Relaxed structures: MgZnGeO4

The amount of N in MgZnGeO4 was varied, by putting it in place of one O atom (site 1 of 3) in cells of 42, 28 and 14 atoms. In each cell the atoms and the lattice relaxed.

N substituting for O (site 1 of 3) in MgZnGeO4 (C2/m), 4.17% N, spin-polarized, relaxed in PBE (VASP):
42
Lattice="-5.2273 3.0755 -5.0539 5.2094 3.0677 -5.0408 -0.0021 -6.138 -5.0442" pbc="T T T"
Mg -2.623 -1.529 -12.613
O -0.975 -1.661 -11.29
O -0.998 1.678 -11.257
O 1.862 -0.005 -11.245
Zn -0.043 0.001 -10.136
Ge 1.74 -3.077 -9.778
Ge -3.481 0.004 -9.787
Ge 1.761 3.078 -9.781
O 0.95 1.696 -8.951
O 3.31 -3.071 -8.895
O 0.933 -1.693 -8.937
O -4.241 -1.396 -8.937
O -1.891 0.045 -8.938
O 0.989 4.482 -8.944
O -1.803 3.09 -8.662
N -1.761 -3.064 -8.617
O 3.416 -0.013 -8.623
Zn -0.039 -3.076 -7.567
Mg -2.585 -1.497 -7.558
Mg 2.59 -1.544 -7.561
Mg 2.582 1.521 -7.568
Mg -2.62 1.558 -7.581
Zn -0.014 3.076 -7.585
O 1.727 -3.073 -6.501
O -3.438 0.017 -6.499
O 1.774 3.06 -6.489
O -0.973 -1.669 -6.162
O 1.864 -0.004 -6.227
O 4.239 1.391 -6.19
O -0.969 1.685 -6.246
O -3.334 3.083 -6.248
O -0.962 -4.466 -6.149
Ge 3.449 -0.003 -5.36
Ge -1.743 3.078 -5.361
Ge -1.769 -3.066 -5.339
Zn -0.027 0.011 -5.058
Zn -5.19 3.074 -5.054
O 0.955 -1.687 -3.89
O -1.874 -0.036 -3.863
O 0.942 1.671 -3.895
Zn 0.001 -3.06 -2.517
Mg -2.574 1.503 -2.502

N substituting for O (site 1 of 3) in MgZnGeO4 (C2/m), 6.25% N, spin-polarized, relaxed in PBE (VASP):
28
Lattice="0 -6.1652 0 -5.2074 3.0826 -5.0659 5.1846 3.0826 -5.0437" pbc="T T T"
O 0.959 1.69 -8.95
O 0.959 4.475 -8.95
Zn -0.02 3.083 -7.589
O -3.473 0 -6.523
O 1.77 3.083 -6.494
O -0.979 -1.687 -6.259
O -0.979 1.687 -6.259
O 1.837 0 -6.215
O -3.341 3.083 -6.248
Ge -1.746 3.083 -5.368
Ge 3.419 0 -5.349
Zn -5.183 -3.083 -5.055
Zn -0.053 0 -5.124
Ge -3.446 0 -4.756
Ge 1.745 -3.083 -4.736
O 3.318 -3.083 -3.855
O 0.943 -1.697 -3.898
O -1.862 0 -3.902
O 0.943 1.697 -3.898
N -1.756 -3.083 -3.58
O 3.393 0 -3.595
Zn -0.033 -3.083 -2.532
Mg -2.576 -1.516 -2.519
Mg 2.586 -1.537 -2.515
Mg -2.576 1.516 -2.519
Mg 2.586 1.537 -2.515
O -0.966 -4.483 -1.117
O -0.966 -1.682 -1.117

N substituting for O (site 1 of 3) in MgZnGeO4 (C2/m), 12.5% N, spin-polarized, relaxed in PBE (VASP):
14
Lattice="-0.0204 0 5.0909 5.1855 -3.072 -0.0209 5.1855 3.072 -0.0209" pbc="T T T"
Ge 6.936 0 0.284
O 6.143 -1.388 1.135
O 6.143 1.388 1.135
O 8.507 0 1.155
N 3.429 0 1.466
Mg 7.769 -1.526 2.544
Zn 5.14 0 2.506
Mg 7.769 1.526 2.544
O 6.905 0 3.605
O 4.219 -1.404 3.905
O 1.848 0 3.896
O 4.219 1.404 3.905
Ge 3.442 0 4.774
Zn 10.344 0 4.994

N substituting for O (site 1 of 3) in MgZnGeO4 (C2/m), 12.5% N, spin-polarized, relaxed in r2SCAN (VASP):
14
Lattice="0.0084 0 5.0334 5.0803 -3.0523 0.0083 5.0803 3.0523 0.0083" pbc="T T T"
Ge 6.803 0 0.325
O 6.01 -1.365 1.168
O 8.36 0 1.18
O 6.01 1.365 1.168
N 3.339 0 1.458
Zn 5.064 0 2.522
Mg 7.642 -1.499 2.552
Mg 7.642 1.499 2.552
O 6.802 0 3.611
O 4.163 -1.385 3.873
O 1.808 0 3.867
O 4.163 1.385 3.873
Ge 3.386 0 4.722
Zn 10.157 0 5.013
